Relaxed structures: MnAl12

In MnAl12, one Mn atom in 4 was replaced by Sb, Pb or Bi. All runs used one cell of 52 atoms, in which the atoms and the lattice relaxed.

Sb substituting for Mn in MnAl12 (Im-3), 1 in 4, relaxed in r2SCAN:
{"group": "Fm-3", "cell": {"a": 15.008}, "sites": [["Al", "48h", 0, 0.0927, 0.3508], ["Al", "48h", 0, 0.0989, 0.1667], ["Al", "96i", 0.0988, 0.2484, 0.3422], ["Mn", "4b", 0, 0, 0.5], ["Mn", "8c", 0.25, 0.25, 0.25], ["Sb", "4a", 0, 0, 0]]}

Sb substituting for Mn in MnAl12 (Im-3), 1 in 4, relaxed in PBEsol:
{"group": "Fm-3", "cell": {"a": 15.027}, "sites": [["Al", "48h", 0, 0.0924, 0.3506], ["Al", "48h", 0, 0.098, 0.1672], ["Al", "96i", 0.0983, 0.2484, 0.3419], ["Mn", "4b", 0, 0, 0.5], ["Mn", "8c", 0.25, 0.25, 0.25], ["Sb", "4a", 0, 0, 0]]}

Sb substituting for Mn in MnAl12 (Im-3), 1 in 4, relaxed in r2SCAN+rVV10:
{"group": "Fm-3", "cell": {"a": 14.986}, "sites": [["Al", "48h", 0, 0.0925, 0.3507], ["Al", "48h", 0, 0.0987, 0.1667], ["Al", "96i", 0.0986, 0.2483, 0.3421], ["Mn", "4b", 0, 0, 0.5], ["Mn", "8c", 0.25, 0.25, 0.25], ["Sb", "4a", 0, 0, 0]]}

Sb substituting for Mn in MnAl12 (Im-3), 1 in 4, relaxed in HSE06:
{"group": "Fm-3", "cell": {"a": 15.047}, "sites": [["Al", "48h", 0, 0.0928, 0.3513], ["Al", "48h", 0, 0.0989, 0.1683], ["Al", "96i", 0.0989, 0.2485, 0.3423], ["Mn", "4b", 0, 0, 0.5], ["Mn", "8c", 0.25, 0.25, 0.25], ["Sb", "4a", 0, 0, 0]]}

Pb substituting for Mn in MnAl12 (Im-3), 1 in 4, relaxed in r2SCAN:
{"group": "Fm-3", "cell": {"a": 15.036}, "sites": [["Al", "48h", 0, 0.093, 0.3513], ["Al", "48h", 0, 0.1, 0.1688], ["Al", "96i", 0.0991, 0.2484, 0.3422], ["Mn", "4b", 0, 0, 0.5], ["Mn", "8c", 0.25, 0.25, 0.25], ["Pb", "4a", 0, 0, 0]]}

Pb substituting for Mn in MnAl12 (Im-3), 1 in 4, relaxed in PBEsol:
{"group": "Fm-3", "cell": {"a": 15.052}, "sites": [["Al", "48h", 0, 0.0927, 0.3511], ["Al", "48h", 0, 0.0988, 0.1693], ["Al", "96i", 0.0985, 0.2484, 0.3419], ["Mn", "4b", 0, 0, 0.5], ["Mn", "8c", 0.25, 0.25, 0.25], ["Pb", "4a", 0, 0, 0]]}

Pb substituting for Mn in MnAl12 (Im-3), 1 in 4, relaxed in r2SCAN+rVV10:
{"group": "Fm-3", "cell": {"a": 15.013}, "sites": [["Al", "48h", 0, 0.0928, 0.3512], ["Al", "48h", 0, 0.0997, 0.1687], ["Al", "96i", 0.0989, 0.2483, 0.3421], ["Mn", "4b", 0, 0, 0.5], ["Mn", "8c", 0.25, 0.25, 0.25], ["Pb", "4a", 0, 0, 0]]}

Pb substituting for Mn in MnAl12 (Im-3), 1 in 4, relaxed in HSE06:
{"group": "Fm-3", "cell": {"a": 15.073}, "sites": [["Al", "48h", 0, 0.0931, 0.3517], ["Al", "48h", 0, 0.0997, 0.1701], ["Al", "96i", 0.0992, 0.2485, 0.3422], ["Mn", "4b", 0, 0, 0.5], ["Mn", "8c", 0.25, 0.25, 0.25], ["Pb", "4a", 0, 0, 0]]}

Bi substituting for Mn in MnAl12 (Im-3), 1 in 4, relaxed in r2SCAN:
{"group": "Fm-3", "cell": {"a": 15.06}, "sites": [["Al", "48h", 0, 0.0931, 0.3516], ["Al", "48h", 0, 0.1008, 0.17], ["Al", "96i", 0.0992, 0.2482, 0.3421], ["Bi", "4a", 0, 0, 0], ["Mn", "4b", 0, 0, 0.5], ["Mn", "8c", 0.25, 0.25, 0.25]]}

Bi substituting for Mn in MnAl12 (Im-3), 1 in 4, relaxed in PBEsol:
{"group": "Fm-3", "cell": {"a": 15.074}, "sites": [["Al", "48h", 0, 0.0927, 0.3514], ["Al", "48h", 0, 0.0996, 0.1703], ["Al", "96i", 0.0986, 0.2483, 0.3418], ["Bi", "4a", 0, 0, 0], ["Mn", "4b", 0, 0, 0.5], ["Mn", "8c", 0.25, 0.25, 0.25]]}

Bi substituting for Mn in MnAl12 (Im-3), 1 in 4, relaxed in r2SCAN+rVV10:
{"group": "Fm-3", "cell": {"a": 15.038}, "sites": [["Al", "48h", 0, 0.0929, 0.3515], ["Al", "48h", 0, 0.1005, 0.1699], ["Al", "96i", 0.099, 0.2482, 0.342], ["Bi", "4a", 0, 0, 0], ["Mn", "4b", 0, 0, 0.5], ["Mn", "8c", 0.25, 0.25, 0.25]]}

Bi substituting for Mn in MnAl12 (Im-3), 1 in 4, relaxed in HSE06:
{"group": "Fm-3", "cell": {"a": 15.096}, "sites": [["Al", "48h", 0, 0.0932, 0.3521], ["Al", "48h", 0, 0.1005, 0.1713], ["Al", "96i", 0.0993, 0.2484, 0.3421], ["Bi", "4a", 0, 0, 0], ["Mn", "4b", 0, 0, 0.5], ["Mn", "8c", 0.25, 0.25, 0.25]]}
